Relaxed structures: InBiO4

One point defect at a time was put into InBiO4: O vacancy (next to 2 Bi and 1 In); In-on-Bi antisite. The perfect cell has 24 atoms. Its lattice was held, and the atoms relaxed.

InBiO4 (P2/c), relaxed in HSE06:
{"group": "P2/c", "cell": {"a": 4.913, "b": 5.881, "c": 5.372, "beta": 91.84}, "sites": [["Bi", "2e", 0, 0.1712, 0.75], ["In", "2f", 0.5, 0.3297, 0.25], ["O", "4g", 0.2247, 0.1012, 0.4294], ["O", "4g", 0.2666, 0.3917, 0.9154]]}

A neutral O vacancy (next to 2 Bi and 1 In) in InBiO4 (P2/c), 24-atom cell, relaxed in HSE06:
23
Lattice="-4.768 0 -5.3453 5.0576 0 -5.3952 4.9128 -5.8811 -0.025" pbc="T T T"
Bi 0.11 -1.108 -9.464
In 2.702 -3.894 -9.384
O 1.497 -2.173 -8.521
O -0.931 -0.715 -7.762
O 3.641 -3.539 -7.588
Bi 5.208 -4.744 -6.835
In 2.569 -1.934 -6.756
O 1.391 -3.584 -5.785
O 6.361 -3.399 -5.701
O 1.397 -0.599 -5.657
O -3.635 -0.548 -5.63
O 4.034 -5.268 -5.076
O 3.733 -2.383 -5.06
O 8.943 -5.229 -4.932
O -1.144 -2.28 -4.919
In 2.683 -3.928 -4.153
Bi 0.168 -1.019 -4.059
O 6.119 -5.308 -3.058
O 1.359 -2.447 -3.125
O 3.561 -3.7 -2.252
O -1.042 -0.599 -2.307
Bi 4.948 -4.911 -1.366
In 2.489 -1.954 -1.341

A neutral O vacancy (next to 2 Bi and 1 In) in InBiO4 (P2/c), 24-atom cell, relaxed in PBEsol:
23
Lattice="-4.8221 0 -5.3803 5.0939 0 -5.4118 4.958 -5.8736 -0.0157" pbc="T T T"
Bi 0.12 -1.143 -9.517
In 2.703 -3.92 -9.437
O 1.491 -2.25 -8.527
O -0.932 -0.669 -7.788
O 3.663 -3.517 -7.644
Bi 5.219 -4.724 -6.84
In 2.584 -1.911 -6.779
O 1.389 -3.518 -5.785
O 6.396 -3.355 -5.709
O 1.403 -0.553 -5.692
O -3.63 -0.508 -5.651
O 4.033 -5.286 -5.093
O 3.763 -2.419 -5.101
O -1.169 -2.327 -4.975
O 9.003 -5.238 -4.948
In 2.68 -3.95 -4.16
Bi 0.152 -1.053 -4.078
O 1.354 -2.5 -3.105
O 6.206 -5.342 -3.049
O 3.601 -3.635 -2.282
O -1.09 -0.574 -2.332
Bi 4.992 -4.867 -1.365
In 2.515 -1.919 -1.353

A neutral O vacancy (next to 2 Bi and 1 In) in InBiO4 (P2/c), 24-atom cell, relaxed in r2SCAN:
23
Lattice="-4.8085 0 -5.3757 5.0827 0 -5.4099 4.9456 -5.875 -0.0171" pbc="T T T"
Bi 0.111 -1.128 -9.501
In 2.699 -3.908 -9.423
O 1.492 -2.22 -8.53
O -0.946 -0.689 -7.786
O 3.664 -3.528 -7.629
Bi 5.232 -4.733 -6.858
In 2.585 -1.925 -6.774
O 1.393 -3.546 -5.795
O 6.386 -3.376 -5.71
O 1.403 -0.578 -5.684
O -3.642 -0.526 -5.652
O 4.04 -5.273 -5.1
O 3.751 -2.4 -5.081
O -1.166 -2.307 -4.958
O 8.98 -5.231 -4.943
In 2.681 -3.945 -4.162
Bi 0.156 -1.038 -4.08
O 6.172 -5.32 -3.055
O 1.36 -2.472 -3.121
O 3.59 -3.655 -2.273
O -1.078 -0.583 -2.325
Bi 4.975 -4.88 -1.363
In 2.502 -1.932 -1.346

A neutral In-on-Bi antisite in InBiO4 (P2/c), 24-atom cell, spin-polarized, relaxed in HSE06:
24
Lattice="-4.768 0 -5.3453 5.0576 0 -5.3952 4.9128 -5.8811 -0.025" pbc="T T T"
In 2.71 -3.928 -9.41
Bi 0.268 -0.979 -9.39
O 6.254 -5.317 -8.51
O 1.536 -2.321 -8.507
O -0.958 -0.6 -7.762
O 3.805 -3.531 -7.584
In 5.094 -5.027 -6.738
In 2.614 -1.838 -6.687
O 1.585 -3.616 -5.915
O 6.383 -3.531 -5.891
O -3.674 -0.6 -5.756
O 1.32 -0.6 -5.663
O 8.846 -5.245 -5.051
O 3.934 -5.317 -4.966
O 3.821 -2.343 -4.953
O -1.174 -2.321 -4.919
In 2.565 -3.978 -4.04
Bi 0.094 -0.979 -4.036
O 6.109 -5.245 -3.079
O 1.309 -2.343 -3.127
O -1.021 -0.6 -2.275
O 3.545 -3.616 -2.165
Bi 4.949 -4.859 -1.368
In 2.516 -1.838 -1.393

A neutral In-on-Bi antisite in InBiO4 (P2/c), 24-atom cell, spin-polarized, relaxed in PBEsol:
24
Lattice="-4.8221 0 -5.3803 5.0939 0 -5.4118 4.958 -5.8736 -0.0157" pbc="T T T"
In 2.717 -3.932 -9.451
Bi 0.226 -0.986 -9.396
O 6.316 -5.325 -8.503
O 1.486 -2.359 -8.511
O -1.004 -0.568 -7.751
O 3.822 -3.474 -7.68
In 5.128 -4.867 -6.761
In 2.65 -1.871 -6.75
O 1.535 -3.567 -5.885
O 6.434 -3.474 -5.842
O -3.699 -0.583 -5.754
O 1.344 -0.568 -5.739
O 8.893 -5.285 -5.062
O 3.94 -5.325 -5.019
O -1.146 -2.359 -4.979
O 3.813 -2.379 -4.968
In 2.581 -4.025 -4.055
Bi 0.114 -0.986 -4.094
O 6.185 -5.285 -3.079
O 1.348 -2.379 -3.142
O -1.055 -0.583 -2.324
O 3.627 -3.567 -2.225
Bi 4.992 -4.865 -1.365
In 2.512 -1.871 -1.36

A neutral In-on-Bi antisite in InBiO4 (P2/c), 24-atom cell, spin-polarized, relaxed in r2SCAN:
24
Lattice="-4.8085 0 -5.3757 5.0827 0 -5.4099 4.9456 -5.875 -0.0171" pbc="T T T"
In 2.713 -3.933 -9.446
Bi 0.251 -0.986 -9.411
O 6.295 -5.318 -8.518
O 1.518 -2.344 -8.522
O -0.99 -0.581 -7.781
O 3.825 -3.5 -7.639
In 5.117 -4.965 -6.758
In 2.633 -1.838 -6.725
O 1.587 -3.593 -5.924
O 6.408 -3.5 -5.877
O -3.698 -0.59 -5.773
O 1.333 -0.581 -5.701
O 8.885 -5.259 -5.06
O 3.939 -5.318 -4.998
O 3.841 -2.369 -4.975
O -1.175 -2.344 -4.96
In 2.576 -3.995 -4.053
Bi 0.092 -0.986 -4.071
O 6.157 -5.259 -3.081
O 1.31 -2.369 -3.132
O -1.042 -0.59 -2.299
O 3.564 -3.593 -2.182
Bi 4.98 -4.85 -1.365
In 2.518 -1.838 -1.382
